Relaxed structures: Hf3TiO8

One point defect at a time was put into Hf3TiO8: O vacancy (3-fold site); O vacancy (4-fold site); Hf vacancy (4-fold site). The perfect cell has 24 atoms. Its lattice was held, and the atoms relaxed.

Hf3TiO8 (I-42m), relaxed in LDA (Quantum ESPRESSO):
{"group": "I-42m", "cell": {"a": 4.959, "c": 10.205}, "sites": [["Hf", "2a", 0, 0, 0], ["Hf", "4d", 0, 0.5, 0.25], ["O", "8i", 0.2105, 0.2105, 0.1538], ["O", "8i", 0.2237, 0.2237, 0.4049], ["Ti", "2b", 0, 0, 0.5]]}

Hf3TiO8 (started in I-42m), relaxed in optB88-vdW (SIESTA):
{"group": "Fmm2", "cell": {"a": 7.126, "b": 7.126, "c": 10.477}, "sites": [["Hf", "4a", 0, 0, 0.9999], ["Hf", "8b", 0.25, 0.25, 0.25], ["O", "8c", 0, 0.2081, 0.8427], ["O", "8c", 0, 0.2246, 0.5916], ["O", "8d", 0.2082, 0, 0.1573], ["O", "8d", 0.2245, 0, 0.4084], ["Ti", "4a", 0, 0, 0.5001]]}

A neutral O vacancy (3-fold site) in Hf3TiO8 (I-42m), 24-atom cell, relaxed in LDA (Quantum ESPRESSO):
23
Lattice="-2.4793 -2.4793 -5.1026 -2.4793 -2.4793 5.1026 -4.9587 4.9587 0" pbc="T T T"
O -3.518 -1.436 -3.511
O -6.394 1.441 -3.511
Hf -2.441 -0.031 -2.515
Hf -4.989 2.518 -2.515
O -3.868 -3.868 -1.551
O -3.913 1.046 -1.597
O -6.087 -1.128 -1.547
O -3.58 -1.314 -0.974
O -6.273 1.379 -0.974
Hf -4.917 -4.917 0.039
Ti -2.449 -2.449 -0.043
Hf -4.949 0.009 0.004
O -6.345 -1.386 0.916
O -1.347 -1.347 0.911
O -3.57 -3.57 1.049
O -3.574 1.384 0.968
O -3.919 -1.036 1.583
O -5.995 1.04 1.583
Hf -2.477 0.01 2.528
Hf -4.949 2.482 2.528
O -3.874 -1.264 4.133
O -6.223 1.085 4.133
Ti -4.955 0.004 5.036

A neutral O vacancy (3-fold site) in Hf3TiO8 (I-42m), 24-atom cell, relaxed in optB88-vdW (SIESTA):
23
Lattice="-2.5194 -2.5194 -5.2383 -2.5194 -2.5194 5.2383 -5.0388 5.0388 0" pbc="T T T"
O -3.553 -1.464 -3.569
O -6.503 1.485 -3.569
Hf -5.026 -2.5 -2.649
Hf -7.539 0.013 -2.649
Hf -2.464 -0.03 -2.569
Hf -5.069 2.575 -2.569
O -3.997 1.042 -1.684
O -3.955 -3.955 -1.636
O -6.184 -1.145 -1.63
O -3.649 -1.34 -0.965
O -6.378 1.39 -0.965
Hf -4.991 -4.991 0.045
Ti -2.478 -2.478 -0.043
Hf -5.028 0.011 0.007
O -6.443 -1.405 0.88
O -1.36 -1.36 0.905
O -3.62 -3.62 1.041
O -3.63 1.409 0.956
O -3.99 -1.037 1.663
O -6.076 1.049 1.663
O -3.951 -1.313 4.278
O -6.352 1.088 4.278
Ti -5.035 0.004 5.158

A neutral O vacancy (4-fold site) in Hf3TiO8 (I-42m), 24-atom cell, relaxed in LDA (Quantum ESPRESSO) (doubtful: the result may have an error that comes from the set-up or the analysis):
23
Lattice="-2.4793 -2.4793 -5.1026 -2.4793 -2.4793 5.1026 -4.9587 4.9587 0" pbc="T T T"
Hf -7.428 2.47 -5.054
O -3.562 -1.397 -3.546
O -6.441 1.483 -3.422
Hf -4.915 -2.501 -2.521
Hf -2.457 -0.044 -2.521
O -5.983 -1.009 -1.6
O -3.95 1.024 -1.6
O -8.754 1.074 -1.509
O -6.033 3.795 -1.509
O -3.575 -1.384 -0.942
Hf -4.92 -0.038 -0.019
Ti -7.326 2.367 -0.041
O -6.382 -1.336 0.933
O -3.623 1.424 0.933
O -3.626 -3.551 0.997
O -1.407 -1.332 0.997
O -6.098 1.14 1.395
O -4.021 -0.938 1.682
Hf -7.392 0.014 2.51
Hf -4.972 2.433 2.51
O -3.797 -1.162 4.142
O -6.051 1.092 4.08
Ti -4.929 -0.03 5.076

A neutral O vacancy (4-fold site) in Hf3TiO8 (I-42m), 24-atom cell, relaxed in optB88-vdW (SIESTA) (doubtful: the result may have an error that comes from the set-up or the analysis):
23
Lattice="-2.5194 -2.5194 -5.2383 -2.5194 -2.5194 5.2383 -5.0388 5.0388 0" pbc="T T T"
Hf -7.554 2.515 -5.191
O -3.597 -1.442 -3.598
O -6.54 1.502 -3.497
Hf -5.003 -2.531 -2.589
Hf -2.507 -0.036 -2.589
O -6.074 -1.007 -1.661
O -4.032 1.035 -1.661
O -8.922 1.081 -1.598
O -6.12 3.883 -1.598
O -3.638 -1.401 -0.941
Hf -4.997 -0.042 -0.013
Ti -7.45 2.411 -0.037
O -6.469 -1.365 0.942
O -3.673 1.43 0.942
O -3.686 -3.626 0.977
O -1.413 -1.353 0.977
O -6.18 1.142 1.482
O -4.075 -0.963 1.75
Hf -7.52 0.011 2.582
Hf -5.049 2.481 2.582
O -6.154 1.115 4.227
O -3.868 -1.17 4.29
Ti -5.021 -0.018 5.22

A neutral Hf vacancy (4-fold site) in Hf3TiO8 (I-42m), 24-atom cell, relaxed in LDA (Quantum ESPRESSO):
23
Lattice="-2.4793 -2.4793 -5.1026 -2.4793 -2.4793 5.1026 -4.9587 4.9587 0" pbc="T T T"
O -6.302 1.228 -3.857
O -3.384 -1.587 -3.335
Hf -4.959 -2.479 -2.46
O -5.955 -0.952 -1.618
O -8.921 0.952 -1.618
O -1.26 -0.929 -1.315
O -3.699 0.929 -1.315
O -6.376 1.316 -1.19
O -3.738 -1.604 -0.722
Hf -9.836 0.001 0.016
Hf -5.04 -0.001 0.016
Ti -7.146 2.45 -0.039
Ti -2.771 2.509 -0.039
O -3.683 -3.319 0.818
O -6.234 -1.639 0.818
O -1.389 -1.271 1.063
O -3.57 1.271 1.063
O -6.095 1.251 1.245
O -4.054 -0.892 1.768
Hf -4.959 -2.479 2.486
Hf -4.959 2.479 2.474
O -6.021 1.163 3.913
O -3.7 -0.875 4.38

A neutral Hf vacancy (4-fold site) in Hf3TiO8 (I-42m), 24-atom cell, relaxed in optB88-vdW (SIESTA):
23
Lattice="-2.5194 -2.5194 -5.2383 -2.5194 -2.5194 5.2383 -5.0388 5.0388 0" pbc="T T T"
O -6.456 1.252 -3.909
O -3.469 -1.592 -3.435
Hf -5.039 -2.519 -2.543
O -6.05 -0.973 -1.687
O -9.066 0.973 -1.687
O -1.23 -0.886 -1.42
O -3.809 0.886 -1.42
O -6.493 1.339 -1.151
O -3.783 -1.608 -0.761
Hf -10.013 -0.011 0.013
Hf -5.104 0.011 0.013
Ti -7.331 2.444 0.013
Ti -2.746 2.595 0.013
O -3.752 -3.456 0.857
O -6.326 -1.583 0.857
O -1.448 -1.28 1.026
O -3.591 1.28 1.026
O -6.141 1.267 1.33
O -4.09 -0.927 1.803
Hf -5.039 -2.519 2.543
Hf -5.039 2.519 2.575
O -6.104 1.18 4.088
O -3.775 -0.912 4.477
